Relaxed structures: CuCrS2

Films of CuCrS2 with (11-20) faces were cut to different thicknesses. Each has the bulk's composition, and bare surfaces. The in-plane lattice was held at the bulk's, and all atoms relaxed.

CuCrS2 (R3m), spin-polarized, relaxed in PBEsol (Quantum ESPRESSO):
{"group": "R3m", "cell": {"a": 3.46, "c": 18.102}, "sites": [["Cr", "3a", 0, 0, 0.9996], ["Cu", "3a", 0, 0, 0.1456], ["S", "3a", 0, 0, 0.2658], ["S", "3a", 0, 0, 0.7453]]}

The (11-20) surface of CuCrS2 (R3m), 3.5 Å film, spin-polarized, relaxed in PBEsol (Quantum ESPRESSO):
8
Lattice="6.3569 -0.0024 0 -1.8847 5.6948 0 0 0 14.7319" pbc="T T F"
S 0.925 1.757 6.296
S 3.635 3.985 6.427
Cr -0.909 2.886 7.233
Cu 1.623 3.648 7.247
Cr 0.034 0.038 7.499
Cu 2.565 0.801 7.485
S 4.577 1.138 8.305
S -0.017 4.605 8.436

The (11-20) surface of CuCrS2 (R3m), 5.2 Å film, spin-polarized, relaxed in PBEsol (Quantum ESPRESSO):
12
Lattice="6.3569 -0.0024 0 -1.8847 5.6948 0 0 0 16.4638" pbc="T T F"
S 0.824 1.439 6.386
S 3.696 4.329 6.45
Cr -0.888 2.937 6.787
Cu 1.816 3.345 6.921
Cr 6.258 0.008 8.232
Cu 2.259 1.136 8.232
S 4.45 1.46 8.232
S 0.198 4.425 8.232
Cu 1.816 3.345 9.543
Cr -0.888 2.937 9.677
S 3.696 4.329 10.014
S 0.824 1.439 10.077

The (11-20) surface of CuCrS2 (R3m), 6.9 Å film, spin-polarized, relaxed in PBEsol (Quantum ESPRESSO):
16
Lattice="6.3569 -0.0024 0 -1.8847 5.6948 0 0 0 18.1957" pbc="T T F"
S 0.871 1.455 6.364
S 3.699 4.238 6.441
Cr -0.88 2.875 6.866
Cu 1.796 3.376 7.029
Cr 6.28 0.008 8.086
Cu 2.366 1.027 8.086
S 0.149 4.39 8.231
S 4.508 1.486 8.332
S 3.565 4.334 9.863
S 1.091 1.542 9.965
Cr 5.337 2.855 10.109
Cu 1.424 3.874 10.11
Cu 2.738 0.528 11.167
Cr 0.062 0.028 11.33
S 4.642 1.391 11.755
S -0.071 4.303 11.831
